Relaxed structures: InSe

In InSe, one Se atom in 14 (site 1 of 2) was replaced by Ti or Nb. All runs used one cell of 28 atoms, in which the atoms and the lattice relaxed.

Ti substituting for Se (site 1 of 2) in InSe (R3m), 1 in 14, relaxed in r2SCAN+D3(BJ) (our DFT code):
{"group": "R3", "cell": {"a": 10.728, "c": 24.077}, "sites": [["In", "3a", 0, 0, 0.0403], ["In", "3a", 0, 0, 0.1536], ["In", "9b", 0.0403, 0.2254, 0.7043], ["In", "9b", 0.0419, 0.1989, 0.8241], ["In", "9b", 0.1404, 0.7173, 0.1382], ["In", "9b", 0.1472, 0.7222, 0.0229], ["Se", "3a", 0, 0, 0.643], ["Se", "9b", 0.0479, 0.2349, 0.5195], ["Se", "9b", 0.0562, 0.2501, 0.3102], ["Se", "9b", 0.1364, 0.7098, 0.8615], ["Se", "9b", 0.1607, 0.7195, 0.641], ["Ti", "3a", 0, 0, 0.9128]]}

Ti substituting for Se (site 1 of 2) in InSe (R3m), 1 in 14, relaxed in rVV10 (our DFT code):
{"group": "R3", "cell": {"a": 11.008, "c": 24.203}, "sites": [["In", "3a", 0, 0, 0.8433], ["In", "3a", 0, 0, 0.9584], ["In", "9b", 0.0507, 0.8078, 0.5284], ["In", "9b", 0.0571, 0.8165, 0.6456], ["In", "9b", 0.1468, 0.4402, 0.9624], ["In", "9b", 0.1764, 0.4682, 0.8402], ["Se", "3a", 0, 0, 0.3573], ["Se", "9b", 0.0412, 0.8015, 0.8041], ["Se", "9b", 0.0507, 0.8285, 0.0282], ["Se", "9b", 0.1403, 0.4159, 0.3589], ["Se", "9b", 0.1473, 0.433, 0.1464], ["Ti", "3a", 0, 0, 0.0839]]}

Ti substituting for Se (site 1 of 2) in InSe (R3m), 1 in 14, relaxed in BEEF-vdW (VASP):
{"group": "R3", "cell": {"a": 11.095, "c": 24.783}, "sites": [["In", "3a", 0, 0, 0.847], ["In", "3a", 0, 0, 0.9602], ["In", "9b", 0.0521, 0.808, 0.5303], ["In", "9b", 0.0586, 0.8175, 0.6457], ["In", "9b", 0.1469, 0.442, 0.9598], ["In", "9b", 0.1752, 0.4656, 0.8372], ["Se", "3a", 0, 0, 0.3533], ["Se", "9b", 0.0371, 0.8017, 0.807], ["Se", "9b", 0.0469, 0.8285, 0.0281], ["Se", "9b", 0.1411, 0.4152, 0.3559], ["Se", "9b", 0.1498, 0.4347, 0.1501], ["Ti", "3a", 0, 0, 0.0822]]}

Ti substituting for Se (site 1 of 2) in InSe (R3m), 1 in 14, relaxed in r2SCAN+rVV10 (our DFT code):
{"group": "R3", "cell": {"a": 10.721, "c": 24.063}, "sites": [["In", "3a", 0, 0, 0.7034], ["In", "3a", 0, 0, 0.8168], ["In", "9b", 0.0504, 0.807, 0.3856], ["In", "9b", 0.0556, 0.814, 0.5009], ["In", "9b", 0.1479, 0.441, 0.8196], ["In", "9b", 0.1764, 0.468, 0.6998], ["Se", "3a", 0, 0, 0.2141], ["Se", "9b", 0.0433, 0.803, 0.662], ["Se", "9b", 0.053, 0.8274, 0.883], ["Se", "9b", 0.1395, 0.4166, 0.214], ["Se", "9b", 0.1462, 0.4319, 0.004], ["Ti", "3a", 0, 0, 0.9443]]}

Ti substituting for Se (site 1 of 2) in InSe (R3m), 1 in 14, relaxed in HSE06+D3(BJ) (our DFT code):
{"group": "R3", "cell": {"a": 10.581, "c": 23.671}, "sites": [["In", "3a", 0, 0, 0.8444], ["In", "3a", 0, 0, 0.9587], ["In", "9b", 0.0501, 0.8071, 0.5274], ["In", "9b", 0.0548, 0.8139, 0.6437], ["In", "9b", 0.1472, 0.4422, 0.9641], ["In", "9b", 0.1734, 0.4683, 0.8445], ["Se", "3a", 0, 0, 0.3599], ["Se", "9b", 0.0472, 0.803, 0.8034], ["Se", "9b", 0.0557, 0.8277, 0.0248], ["Se", "9b", 0.14, 0.418, 0.3589], ["Se", "9b", 0.1461, 0.4321, 0.1441], ["Ti", "3a", 0, 0, 0.0896]]}

Nb substituting for Se (site 1 of 2) in InSe (R3m), 1 in 14, spin-polarized, relaxed in r2SCAN+D3(BJ) (our DFT code):
{"group": "R3", "cell": {"a": 10.725, "c": 24.198}, "sites": [["In", "3a", 0, 0, 0.8452], ["In", "3a", 0, 0, "23/24"], ["In", "9b", 0.05, 0.8081, 0.5275], ["In", "9b", 0.0562, 0.8154, 0.6422], ["In", "9b", 0.1482, 0.4396, 0.9642], ["In", "9b", 0.1768, 0.4669, 0.8458], ["Nb", "3a", 0, 0, 0.0877], ["Se", "3a", 0, 0, 0.3576], ["Se", "9b", 0.0442, 0.8026, 0.8053], ["Se", "9b", 0.0506, 0.8257, 0.0242], ["Se", "9b", 0.1414, 0.4181, 0.3561], ["Se", "9b", 0.1439, 0.4291, 0.1468]]}

Nb substituting for Se (site 1 of 2) in InSe (R3m), 1 in 14, spin-polarized, relaxed in rVV10 (our DFT code):
{"group": "R3", "cell": {"a": 11.007, "c": 24.295}, "sites": [["In", "3a", 0, 0, 0.842], ["In", "3a", 0, 0, 0.957], ["In", "9b", 0.0498, 0.8088, 0.5276], ["In", "9b", 0.0576, 0.8176, 0.6443], ["In", "9b", 0.147, 0.4406, 0.9639], ["In", "9b", 0.1764, 0.4675, 0.8427], ["Nb", "3a", 0, 0, 0.0852], ["Se", "3a", 0, 0, 0.3589], ["Se", "9b", 0.0422, 0.8009, 0.8043], ["Se", "9b", 0.0502, 0.827, 0.0266], ["Se", "9b", 0.142, 0.4172, 0.3586], ["Se", "9b", 0.1451, 0.4309, 0.146]]}

Nb substituting for Se (site 1 of 2) in InSe (R3m), 1 in 14, spin-polarized, relaxed in BEEF-vdW (VASP):
{"group": "R3", "cell": {"a": 11.094, "c": 24.859}, "sites": [["In", "3a", 0, 0, 0.7029], ["In", "3a", 0, 0, 0.8162], ["In", "9b", 0.0515, 0.8091, 0.3865], ["In", "9b", 0.0593, 0.8184, 0.5015], ["In", "9b", 0.1473, 0.441, 0.8186], ["In", "9b", 0.1765, 0.4651, 0.6972], ["Nb", "3a", 0, 0, 0.9407], ["Se", "3a", 0, 0, 0.2116], ["Se", "9b", 0.0378, 0.8013, 0.6642], ["Se", "9b", 0.0464, 0.8273, 0.8838], ["Se", "9b", 0.1426, 0.4162, 0.2125], ["Se", "9b", 0.1474, 0.432, 0.007]]}

Nb substituting for Se (site 1 of 2) in InSe (R3m), 1 in 14, spin-polarized, relaxed in r2SCAN+rVV10 (our DFT code):
{"group": "R3", "cell": {"a": 10.713, "c": 24.193}, "sites": [["In", "3a", 0, 0, 0.7023], ["In", "3a", 0, 0, 0.8155], ["In", "9b", 0.0499, 0.808, 0.3846], ["In", "9b", 0.0562, 0.8155, 0.4994], ["In", "9b", 0.1478, 0.4396, 0.8214], ["In", "9b", 0.1766, 0.4672, 0.703], ["Nb", "3a", 0, 0, 0.9449], ["Se", "3a", 0, 0, 0.2149], ["Se", "9b", 0.0446, 0.8026, 0.6623], ["Se", "9b", 0.0509, 0.8256, 0.8815], ["Se", "9b", 0.1415, 0.4182, 0.2136], ["Se", "9b", 0.144, 0.4292, 0.0035]]}
